Monoclinic SnGe2SiS8 from first principles

SnGe2SiS8 was derived from SnGe2SiSe8 (P2; itself made from GeSe2 by substitution) by replacing Se by S.

Structure relaxed by HSE06 in our DFT code. Also run on that structure: LAK (VASP). Relaxed separately: r2SCAN (our DFT code) and the machine-learned potential PET-OMat-S.

Computing times, on virtual CPUs of a shared AMD EPYC server
Method | k-points | One run
HSE06 (our DFT code) | 3×2×3 | 98 s on 1 CPU
r2SCAN (our DFT code) | 4×3×4 | 63 s on 1 CPU
LAK (VASP) | 4×3×4 | not given
MS1 (VASP) | 4×3×4 | not given
revPBE0 (our DFT code) | 3×2×3 | 1.8 min on 1 CPU
PET-OMat-S | n/a | under 1 s on 1 CPU
One run is the wall time to compute the 12-atom cell from scratch, at fixed geometry with those k-points, plus any analysis of its bands, orbitals and charges, which differs between methods. Semilocal runs correct the energies, forces and stresses of HSE06 (our DFT code) and revPBE0 (our DFT code) for a coarse k-mesh, and a single run's time leaves them out.

The formation energy's elemental references include the S8 molecule. The HSE06 k-mesh is coarse, which can put its gap about 0.05 eV off.

The crystal is monoclinic, P2 (No. 3), with a = 5.747 Å, b = 9.165 Å, c = 5.768 Å, β = 90.0°. Its sites are Si 1c (1/2, 0.760, 0); Ge 1a (0, 0.995, 0), 1b (0, 0.239, 1/2); S 2e (0.726, 0.643, 0.224), 2e (0.232, 0.366, 0.269), 2e (0.262, 0.876, 0.217), 2e (0.223, 0.115, 0.747); Sn 1d (1/2, 0.505, 1/2). Si has 4 S at 2.12 to 2.14 Å; Sn has 4 S at 2.40 to 2.41 Å; Ge has 4 S at 2.22 to 2.24 Å.

At 0 K, PBEsol in our DFT code finds no imaginary vibration at the zone centre.

Property | HSE06 | r2SCAN | PET-OMat-S | LAK
Band gap (eV) | 3.65 | 2.82 | n/a | 3.23
Formation energy (eV/atom) | −0.467 | −0.514 | −0.408 | n/a
Volume per atom (Å³) | 25.32 | 24.87 | 26.22 | n/a
Bulk modulus (GPa) | 21 | 23 | 17 | n/a
Harmonic-mean electron mass (m_e) | n/a | 0.897 | n/a | 1.083
Shear modulus (GPa) | 14 | 15 | 13 | n/a
Debye temperature from elasticity (K) | 247 | 251 | 237 | n/a

PBEsol in our DFT code disagrees on the harmonic-mean electron mass, giving 0.608 m_e.